Relaxed structures: Si3N4

Biaxial strain was applied to Si3N4 in the (001) plane. Positive strain is tensile. The atoms and the rest of the lattice relaxed, so that the only stress is the imposed one.

Si3N4 (I-43d), -0.5% biaxial strain in the (001) plane, relaxed in PBEsol:
{"group": "I-42d", "cell": {"a": 6.422, "c": 6.49}, "sites": [["N", "16e", 0.0301, 0.7194, 0.4059], ["Si", "4a", 0, 0, 0], ["Si", "8d", 0.1244, 0.25, 0.625]]}

Si3N4 (I-43d), -1.5% biaxial strain in the (001) plane, relaxed in PBEsol:
{"group": "I-42d", "cell": {"a": 6.358, "c": 6.563}, "sites": [["N", "16e", 0.0287, 0.7198, 0.406], ["Si", "4a", 0, 0, 0], ["Si", "8d", 0.123, 0.25, 0.625]]}

Si3N4 (I-43d), -1.5% biaxial strain in the (001) plane, other dimensions held, relaxed in PBEsol:
{"group": "I-42d", "cell": {"a": 6.358, "c": 6.455}, "sites": [["N", "16e", 0.0286, 0.7206, 0.4048], ["Si", "4a", 0, 0, 0], ["Si", "8d", 0.1241, 0.25, 0.625]]}
